Crystal record: IrCo2CuAl2 (P-4m2)

The starting structure is that of Al2Cu (P4/mmm), with 1/2 of the Al replaced by Co and 1/2 of the Cu replaced by Ir in one ordered arrangement.

We optimised the atoms and lattice with plane-wave PBEsol in VASP, keeping the symmetry. For comparison we relaxed it with the machine-learned potential PET-OMat-S.

Computing times, on virtual CPUs of a shared server
Method | k-points | One run
PBEsol (VASP) | 8×8×3 | 2.4 min on 8 CPUs
PET-OMat-S | n/a | under 1 s on 1 CPU
One run is the wall time to compute the 12-atom cell from scratch, at fixed geometry with those k-points, plus any analysis of its bands, orbitals and charges, which differs between methods.

A machine-learned potential finds that this structure, once disturbed, distorts and gains at least 109 meV per atom. The density of states is a broadened average over interpolated bands, and can be 20% or more from the value at the Fermi level itself. The spins were started parallel, and another order may lie lower.

Formation energy (eV/atom): PBEsol gives 0.119, PET-OMat-S gives 0.059
Spin moment per atom (μB): PBEsol gives 0.55
Volume per atom (Å³): PBEsol gives 15.04, PET-OMat-S gives 15.58
Density of states within 0.4 eV of E_F (states/eV per atom): PBEsol gives 0.99

It has no band gap in PBEsol, and the states at the Fermi level are mainly Co d. Local-orbital PBE in the program CP2K has no result, as it didn't converge within the allowed steps.

At 0 K, PET-OMat-S finds it unstable, with imaginary vibration at the zone centre (down to 116i cm⁻¹). In PBEsol it is unstable against its elements.

Tetragonal, P-4m2 (No. 115), with a = 4.140 Å, c = 10.525 Å
Al 2g (1/2, 0, 0.0048), 2g (0, 1/2, 0.2685)
Co 2g (1/2, 0, 0.2679), 2g (1/2, 0, 0.4899)
Cu 2e (0, 0, 0.3846)
Ir 2e (0, 0, 0.1347)